Crystal record: PtTeO3 (P21/m)

PtTeO3 was derived from PdTeO3 (P21/m) by replacing Pd by Pt.

We optimised the atoms and lattice with plane-wave r2SCAN+rVV10 in our DFT code, keeping the symmetry. We then ran the hybrid HSE06 (VASP) on the result. For comparison we relaxed it with rVV10 (our DFT code).

Computing times, on virtual CPUs of a shared AMD EPYC server
Method | k-points | One run
r2SCAN+rVV10 (our DFT code) | 6×4×4 | 53 s on 1 CPU
r2SCAN+rVV10 (VASP) | 6×4×4 | not given
rVV10 (our DFT code) | 6×4×4 | 24 s on 1 CPU
mTASK (VASP) | 6×4×4 | not given
mBJ (VASP) | 6×4×4 | not given
HSE06 (VASP) | 4×2×2 | not given
revM06 (VASP) | 4×2×2 | not given
One run is the wall time to compute the 10-atom cell from scratch, at fixed geometry with those k-points, plus any analysis of its bands, orbitals and charges, which differs between methods.

Spin-orbit coupling is left out of the properties listed below, though the crystal holds Pt and Te.

The crystal is monoclinic (P21/m). Its primitive cell in POSCAR format:
PtTeO3
1.0
4.0134 0 0.0248
0 6.524 0
-1.1168 0 5.9382
O Pt Te
6 2 2
Direct
0.2692 0.75 0.9443
0.7308 0.25 0.0557
0.3072 0.0345 0.2987
0.6928 0.9655 0.7013
0.6928 0.5345 0.7013
0.3072 0.4655 0.2987
0 0.5 0
0 0 0
0.3742 0.75 0.6373
0.6258 0.25 0.3627

Te has 3 O at 1.89 to 1.97 Å; Pt has 4 O at 2.01 to 2.02 Å.

Property | r2SCAN+rVV10 | HSE06 | rVV10
Band gap (eV) | 1.40 | 2.36 | 1.12
Formation energy (eV/atom) | −0.771 | n/a | −0.789
Volume per atom (Å³) | 15.57 | n/a | 16.06
Bulk modulus (GPa) | n/a | n/a | 44
Harmonic-mean electron mass (m_e) | 0.785 | n/a | 0.952
Harmonic-mean hole mass (m_e) | 1.72 | n/a | n/a

In r2SCAN+rVV10 the gap is indirect; the valence edge is mainly Pt d; the conduction edge is mainly Te p and Pt d. revM06 typically makes a semiconductor's gap 1.3 eV too wide. The hybrid revM06 in the program VASP disagrees on the band gap, giving 4.53 eV.

At 0 K, r2SCAN+rVV10 finds no imaginary vibration at the zone centre.